Relaxed structures: V2O5

In V2O5, every V atom was replaced by Nb or Ta. Each began in the structure of V2O5, and the atoms and the lattice relaxed within its symmetry.

V2O5 (P-1), relaxed in HSE06+D3(BJ) (our DFT code):
{"group": "P-1", "cell": {"a": 4.33, "b": 6.475, "c": 6.601, "alpha": 75.32, "beta": 89.64, "gamma": 89.12}, "sites": [["O", "2i", 0.0022, 0.6915, 0.0519], ["O", "2i", 0.0036, 0.9579, 0.3], ["O", "2i", 0.0055, 0.6155, 0.6138], ["O", "2i", 0.464, 0.6869, 0.3157], ["O", "2i", 0.472, 0.7759, 0.7889], ["V", "2i", 0.1054, 0.688, 0.3157], ["V", "2i", 0.1112, 0.7773, 0.7912]]}

Nb2O5 (C2/m), relaxed in HSE06+D3(BJ) (our DFT code):
{"group": "C2/m", "cell": {"a": 12.793, "b": 3.794, "c": 3.942, "beta": 90.59}, "sites": [["Nb", "4i", 0.1462, 0.5, 0.0664], ["O", "2b", 0, 0.5, 0], ["O", "4i", 0.1481, 0.5, 0.5128], ["O", "4i", 0.185, 0, 0.0041]]}

Ta2O5 (C2/m), relaxed in rVV10 (our DFT code) (doubtful):
{"group": "C2/m", "cell": {"a": 13.181, "b": 3.873, "c": 3.911, "beta": 90.27}, "sites": [["O", "2b", 0, 0.5, 0], ["O", "4i", 0.1487, 0.5, 0.5064], ["O", "4i", 0.1849, 0, 0.0011], ["Ta", "4i", 0.1454, 0.5, 0.0219]]}

Ta2O5 (C2/m), relaxed in r2SCAN+D3(BJ) (VASP):
{"group": "C2/m", "cell": {"a": 13.021, "b": 3.838, "c": 3.869, "beta": 90.26}, "sites": [["O", "2b", 0, 0.5, 0], ["O", "4i", 0.1493, 0.5, 0.506], ["O", "4i", 0.1851, 0, 0.001], ["Ta", "4i", 0.1458, 0.5, 0.0199]]}

Ta2O5 (started in C2/m), relaxed in HSE06+D3(BJ) (our DFT code):
{"group": "P-1", "cell": {"a": 3.817, "b": 3.847, "c": 6.754, "alpha": 89.8, "beta": 73.59, "gamma": 90.0}, "sites": [["O", "1d", 0.5, 0, 0], ["O", "2i", 0.1855, 0.0013, 0.629], ["O", "2i", 0.3516, 0.4943, 0.2968], ["Ta", "2i", 0.3542, 0.9808, 0.2915]]}

Ta2O5 (P-1), held on the lattice of V2O5, relaxed in rVV10 (our DFT code):
{"group": "P-1", "cell": {"a": 4.282, "b": 6.621, "c": 6.724, "alpha": 75.45, "beta": 89.83, "gamma": 89.01}, "sites": [["O", "2i", 0.0141, 0.6131, 0.6096], ["O", "2i", 0.0313, 0.6835, 0.0427], ["O", "2i", 0.0391, 0.9386, 0.3307], ["O", "2i", 0.4219, 0.317, 0.6911], ["O", "2i", 0.4531, 0.2138, 0.2314], ["Ta", "2i", 0.1282, 0.7952, 0.7701], ["Ta", "2i", 0.1631, 0.6722, 0.3119]]}

Ta2O5 (P-1), held on the lattice of V2O5, relaxed in HSE06+D3(BJ) (our DFT code):
{"group": "P-1", "cell": {"a": 4.329, "b": 6.474, "c": 6.602, "alpha": 75.32, "beta": 89.65, "gamma": 89.12}, "sites": [["O", "2i", 0.0487, 0.5935, 0.6231], ["O", "2i", 0.0567, 0.9111, 0.3711], ["O", "2i", 0.0577, 0.7449, 0.0034], ["O", "2i", 0.4347, 0.3082, 0.7179], ["O", "2i", 0.4398, 0.1968, 0.277], ["Ta", "2i", 0.156, 0.8258, 0.7207], ["Ta", "2i", 0.1624, 0.6691, 0.2858]]}
